Relaxed structures: Ta2CrRu

In Ta2CrRu, every Ru atom was replaced by Co, Cu or Os. Each began in the structure of Ta2CrRu, and the atoms and the lattice relaxed within its symmetry.

Ta2CrRu (P4/mmm), relaxed in PBEsol (our DFT code):
{"group": "P4/mmm", "cell": {"a": 3.091, "c": 6.223}, "sites": [["Cr", "1c", 0.5, 0.5, 0], ["Ru", "1d", 0.5, 0.5, 0.5], ["Ta", "2g", 0, 0, 0.2401]]}

Ta2CrRu (P4/mmm), relaxed in optB86b-vdW (VASP):
{"group": "P4/mmm", "cell": {"a": 3.107, "c": 6.253}, "sites": [["Cr", "1c", 0.5, 0.5, 0], ["Ru", "1d", 0.5, 0.5, 0.5], ["Ta", "2g", 0, 0, 0.2398]]}

Ta2CrRu (P4/mmm), relaxed in OFR2 (VASP):
{"group": "P4/mmm", "cell": {"a": 3.096, "c": 6.234}, "sites": [["Cr", "1c", 0.5, 0.5, 0], ["Ru", "1d", 0.5, 0.5, 0.5], ["Ta", "2g", 0, 0, 0.2396]]}

Ta2CrRu (P4/mmm), relaxed in HSE06 (our DFT code):
{"group": "P4/mmm", "cell": {"a": 3.102, "c": 6.25}, "sites": [["Cr", "1c", 0.5, 0.5, 0], ["Ru", "1d", 0.5, 0.5, 0.5], ["Ta", "2g", 0, 0, 0.2392]]}

Ta2CrRu (P4/mmm), relaxed in HISS (our DFT code):
{"group": "P4/mmm", "cell": {"a": 3.097, "c": 6.239}, "sites": [["Cr", "1c", 0.5, 0.5, 0], ["Ru", "1d", 0.5, 0.5, 0.5], ["Ta", "2g", 0, 0, 0.239]]}

Ta2CrRu (P4/mmm), relaxed in vdW-DF (SIESTA):
{"group": "P4/mmm", "cell": {"a": 3.153, "c": 6.351}, "sites": [["Cr", "1c", 0.5, 0.5, 0], ["Ru", "1d", 0.5, 0.5, 0.5], ["Ta", "2g", 0, 0, 0.2394]]}

Ta2CrCo (P4/mmm), relaxed in PBEsol (our DFT code):
{"group": "P4/mmm", "cell": {"a": 3.066, "c": 5.977}, "sites": [["Co", "1d", 0.5, 0.5, 0.5], ["Cr", "1c", 0.5, 0.5, 0], ["Ta", "2g", 0, 0, 0.2491]]}

Ta2CrCo (P4/mmm), relaxed in optB86b-vdW (VASP):
{"group": "P4/mmm", "cell": {"a": 3.081, "c": 6.007}, "sites": [["Co", "1d", 0.5, 0.5, 0.5], ["Cr", "1c", 0.5, 0.5, 0], ["Ta", "2g", 0, 0, 0.2489]]}

Ta2CrCo (P4/mmm), relaxed in OFR2 (VASP):
{"group": "P4/mmm", "cell": {"a": 3.069, "c": 5.985}, "sites": [["Co", "1d", 0.5, 0.5, 0.5], ["Cr", "1c", 0.5, 0.5, 0], ["Ta", "2g", 0, 0, 0.2487]]}

Ta2CrCo (P4/mmm), relaxed in HSE06 (our DFT code):
{"group": "P4/mmm", "cell": {"a": 3.077, "c": 6.014}, "sites": [["Co", "1d", 0.5, 0.5, 0.5], ["Cr", "1c", 0.5, 0.5, 0], ["Ta", "2g", 0, 0, 0.2473]]}

Ta2CrCo (P4/mmm), relaxed in HISS (our DFT code):
{"group": "P4/mmm", "cell": {"a": 3.072, "c": 6.02}, "sites": [["Co", "1d", 0.5, 0.5, 0.5], ["Cr", "1c", 0.5, 0.5, 0], ["Ta", "2g", 0, 0, 0.2466]]}

Ta2CrCo (P4/mmm), relaxed in vdW-DF (SIESTA):
{"group": "P4/mmm", "cell": {"a": 3.129, "c": 6.115}, "sites": [["Co", "1d", 0.5, 0.5, 0.5], ["Cr", "1c", 0.5, 0.5, 0], ["Ta", "2g", 0, 0, 0.2479]]}

Ta2CrCu (P4/mmm), relaxed in PBEsol (our DFT code):
{"group": "P4/mmm", "cell": {"a": 3.115, "c": 5.985}, "sites": [["Cr", "1c", 0.5, 0.5, 0], ["Cu", "1d", 0.5, 0.5, 0.5], ["Ta", "2g", 0, 0, 0.2426]]}

Ta2CrCu (P4/mmm), relaxed in optB86b-vdW (VASP):
{"group": "P4/mmm", "cell": {"a": 3.128, "c": 6.038}, "sites": [["Cr", "1c", 0.5, 0.5, 0], ["Cu", "1d", 0.5, 0.5, 0.5], ["Ta", "2g", 0, 0, 0.2419]]}

Ta2CrCu (P4/mmm), relaxed in OFR2 (VASP):
{"group": "P4/mmm", "cell": {"a": 3.118, "c": 5.998}, "sites": [["Cr", "1c", 0.5, 0.5, 0], ["Cu", "1d", 0.5, 0.5, 0.5], ["Ta", "2g", 0, 0, 0.2423]]}

Ta2CrCu (P4/mmm), relaxed in HSE06 (our DFT code):
{"group": "P4/mmm", "cell": {"a": 3.129, "c": 6.075}, "sites": [["Cr", "1c", 0.5, 0.5, 0], ["Cu", "1d", 0.5, 0.5, 0.5], ["Ta", "2g", 0, 0, 0.2393]]}

Ta2CrCu (P4/mmm), relaxed in HISS (our DFT code):
{"group": "P4/mmm", "cell": {"a": 3.124, "c": 6.068}, "sites": [["Cr", "1c", 0.5, 0.5, 0], ["Cu", "1d", 0.5, 0.5, 0.5], ["Ta", "2g", 0, 0, 0.2387]]}

Ta2CrCu (P4/mmm), relaxed in vdW-DF (SIESTA):
{"group": "P4/mmm", "cell": {"a": 3.169, "c": 6.164}, "sites": [["Cr", "1c", 0.5, 0.5, 0], ["Cu", "1d", 0.5, 0.5, 0.5], ["Ta", "2g", 0, 0, 0.2401]]}

Ta2CrOs (P4/mmm), relaxed in PBEsol (our DFT code):
{"group": "P4/mmm", "cell": {"a": 3.101, "c": 6.248}, "sites": [["Cr", "1c", 0.5, 0.5, 0], ["Os", "1d", 0.5, 0.5, 0.5], ["Ta", "2g", 0, 0, 0.2392]]}

Ta2CrOs (P4/mmm), relaxed in optB86b-vdW (VASP):
{"group": "P4/mmm", "cell": {"a": 3.118, "c": 6.282}, "sites": [["Cr", "1c", 0.5, 0.5, 0], ["Os", "1d", 0.5, 0.5, 0.5], ["Ta", "2g", 0, 0, 0.2388]]}

Ta2CrOs (P4/mmm), relaxed in OFR2 (VASP):
{"group": "P4/mmm", "cell": {"a": 3.106, "c": 6.258}, "sites": [["Cr", "1c", 0.5, 0.5, 0], ["Os", "1d", 0.5, 0.5, 0.5], ["Ta", "2g", 0, 0, 0.2389]]}

Ta2CrOs (P4/mmm), relaxed in HSE06 (our DFT code):
{"group": "P4/mmm", "cell": {"a": 3.112, "c": 6.275}, "sites": [["Cr", "1c", 0.5, 0.5, 0], ["Os", "1d", 0.5, 0.5, 0.5], ["Ta", "2g", 0, 0, 0.2386]]}

Ta2CrOs (P4/mmm), relaxed in HISS (our DFT code):
{"group": "P4/mmm", "cell": {"a": 3.106, "c": 6.268}, "sites": [["Cr", "1c", 0.5, 0.5, 0], ["Os", "1d", 0.5, 0.5, 0.5], ["Ta", "2g", 0, 0, 0.2383]]}

Ta2CrOs (P4/mmm), relaxed in vdW-DF (SIESTA):
{"group": "P4/mmm", "cell": {"a": 3.162, "c": 6.369}, "sites": [["Cr", "1c", 0.5, 0.5, 0], ["Os", "1d", 0.5, 0.5, 0.5], ["Ta", "2g", 0, 0, 0.2388]]}
